Relaxed structures: KNaTa2O6

In KNaTa2O6, one Ta atom in 6 was replaced by Nb or W. All runs used one cell of 30 atoms, in which the atoms and the lattice relaxed.

Nb substituting for Ta in KNaTa2O6 (P4/mmm), 1 in 6, relaxed in PBE (VASP):
{"group": "Cmm2", "cell": {"a": 5.657, "b": 16.97, "c": 8.037}, "sites": [["K", "2b", 0, 0.5, 0.5038], ["K", "4e", 0, 0.1664, 0.5028], ["Na", "2b", 0, 0.5, 0.0086], ["Na", "4e", 0, 0.1669, 0.008], ["Nb", "2a", 0, 0, 0.7615], ["O", "2a", 0, 0, 0.4952], ["O", "2a", 0, 0, 0.9969], ["O", "4c", 0.25, 0.25, 0.2415], ["O", "4c", 0.25, 0.25, 0.751], ["O", "4e", 0, 0.3329, 0.9975], ["O", "4e", 0, 0.3337, 0.4961], ["O", "8f", 0.2498, 0.0832, 0.752], ["O", "8f", 0.2499, 0.0833, 0.24], ["Ta", "2a", 0, 0, 0.2551], ["Ta", "4e", 0, 0.3334, 0.7569], ["Ta", "4e", 0, 0.3334, 0.2518]]}

W substituting for Ta in KNaTa2O6 (P4/mmm), 1 in 6, relaxed in PBE (VASP):
{"group": "Cmm2", "cell": {"a": 5.649, "b": 16.948, "c": 7.982}, "sites": [["K", "2b", 0, 0.5, 0.5003], ["K", "4e", 0, 0.1668, 0.5005], ["Na", "2b", 0, 0.5, 0.0009], ["Na", "4e", 0, 0.1676, 0.0014], ["O", "2a", 0, 0, 0.5049], ["O", "2a", 0, 0, 0.9957], ["O", "4c", 0.25, 0.25, 0.2428], ["O", "4c", 0.25, 0.25, 0.7564], ["O", "4e", 0, 0.3338, 0.5003], ["O", "4e", 0, 0.3356, 0.9993], ["O", "8f", 0.246, 0.0816, 0.7542], ["O", "8f", 0.2493, 0.0831, 0.2452], ["Ta", "2a", 0, 0, 0.2465], ["Ta", "4e", 0, 0.3334, 0.7528], ["Ta", "4e", 0, 0.3335, 0.2478], ["W", "2a", 0, 0, 0.7515]]}
